Monoclinic Li4Fe3CoO8 from first principles

The starting structure is Materials Project mp-752777.

VASP relaxed the atoms and the lattice in PBE+U, with PBE PAW potentials (Li_sv, O, Fe_pv, Co), a 520 eV cutoff, Gaussian smearing of 0.05 eV, U = 5.3 eV on Fe d, U = 3.32 eV on Co d and 5×5×5 k-points along the computed cell's own vectors. r2SCAN was run once at that geometry, with no U, from the same starting spins. The spins are collinear and spin–orbit coupling is left out, so no moment has an orbital part. An atom's moment is the part within a sphere round it, so the atoms' moments needn't add up to the cell's. In a test, such moments on V to Ni lay typically 0.2 to 0.4 μB from measured ordered moments. In a test, a search of spin orders like the one below ended with antiparallel spins for three in four known antiferromagnets, and with parallel ones for seven in eight ferromagnets.

Computing times, on virtual CPUs of a shared Intel Xeon server
Method | k-points | Work | Runs | Total CPU time
PBE+U (VASP) | 5×5×5 | 1 cell of 16 atoms, relaxed | 15 | 6.6 h
r2SCAN (VASP) | 5×5×5 | 1 cell of 16 atoms, fixed geometry | 1 | 36 min
A total includes any relaxation, mostly from another method's geometry, and further runs for band edges, spin states, other properties or references, whose cells and meshes can differ.

The PBE+U formation energy is against the pure elements, each relaxed by the same method but with no U on Fe or Co. It includes the fitted corrections of Wang et al. (2021) that the Materials Project uses: −0.687 eV for each O, −2.256 eV for each Fe and −1.638 eV for each Co. In a test on known compounds, such values lay typically 0.05 eV per atom from measured enthalpies, and over 0.18 in one case of ten. It doesn't show whether the crystal is stable against other compounds.

The crystal is monoclinic (C2/m). Its 16-atom cell in fractional coordinates:
a, b, c = 5.933, 5.933, 5.091 Å; α, β, γ = 106.66°, 106.66°, 59.47°
Li 0.2454 0.2454 0.4731
Li 0.7546 0.7546 0.5269
Li 0 0.5 0
Li 0.5 0 0
O 0.3536 0.8717 0.2366
O 0.8717 0.3536 0.2366
O 0.384 0.384 0.2585
O 0.8874 0.8874 0.2455
O 0.1126 0.1126 0.7545
O 0.616 0.616 0.7415
O 0.1283 0.6464 0.7634
O 0.6464 0.1283 0.7634
Fe 0.7536 0.2464 0.5
Fe 0.2464 0.7536 0.5
Fe 0.5 0.5 0
Co 0 0 0

Spin moments in μB, in the same order of atoms:
PBE+U: 0.00 0.00 0.00 0.00 0.19 0.19 0.27 0.20 0.20 0.27 0.19 0.19 4.28 4.28 4.28 0.03
r2SCAN: 0.00 0.00 0.00 0.00 0.24 0.24 0.34 0.25 0.25 0.34 0.24 0.24 4.11 4.11 4.12 0.05

Net spin moment of the 16-atom cell: PBE+U gives 15.00 μB, r2SCAN gives 15.00 μB
Formation energy: PBE+U gives −1.903 eV/atom
Volume: PBE+U gives 9.10 Å³ per atom

In PBE+U the state given has parallel spins, and a gap at the computed k-points. Its spins started with sizes of 5 μB on Fe and 0.6 μB on Co. The crystal was first relaxed from a start with parallel spins, and two other patterns of signs were then tried at that geometry. The first state is the one given. The nearest other had antiparallel spins that don't cancel, with a net moment of 5.00 μB for this cell, and lay within 1 meV per atom of Fe of it, above or below. So small a difference leaves the true order open. The same was done from high starting moments on Co, which ended 25 meV per atom higher, with up to 3.1 μB on Co. The relaxation kept the symmetry of the atoms and their starting spins. Any distortions of under 0.02 Å were then averaged out.